In3GaSe4 (P3m1)

The starting structure is that of InSe (P6_3/mmc), with 1/4 of the In replaced by Ga in one ordered arrangement.

GPAW relaxed the cell in PBE+D3(BJ), with GPAW's PBE PAW data sets, plane waves to 550 eV, Gaussian smearing of 0.02 eV, D3(BJ) dispersion. That geometry also served for the hybrid PBE0@PBE (GPAW).

Computing times, on virtual CPUs of a shared server
Method | k-points | One run
PBE+D3(BJ) (GPAW) | 8×8×2 | 1.8 min on 2 CPUs
PBE0@PBE (GPAW) | 4×4×1 | 66 s on 2 CPUs
One run is the wall time to compute the 8-atom cell from scratch, at fixed geometry with those k-points, plus any analysis of its bands, orbitals and charges, which differs between methods.

The crystal is trigonal, P3m1 (No. 156), with a = 3.954 Å, c = 16.553 Å. Its sites are Ga 1b (1/3, 2/3, 0.1665); Se 1b (1/3, 2/3, 0.5871), 1c (2/3, 1/3, 0.0995), 1c (2/3, 1/3, 0.4047), 1b (1/3, 2/3, 0.9152); In 1b (1/3, 2/3, 0.3247), 1c (2/3, 1/3, 0.8350), 1c (2/3, 1/3, 0.6671).

Property | PBE+D3(BJ) | PBE0@PBE
Band gap (eV) | 0.36 | 1.67
Formation energy (eV/atom) | −0.490 | n/a
Volume per atom (Å³) | 28.02 | n/a
Harmonic-mean electron mass (m_e) | 0.076 | n/a
Harmonic-mean hole mass (m_e) | 0.13 | n/a

In PBE+D3(BJ) the gap is direct; the valence edge is mainly Se p; the conduction edge is mainly Ga s, In s, Se s and Se p.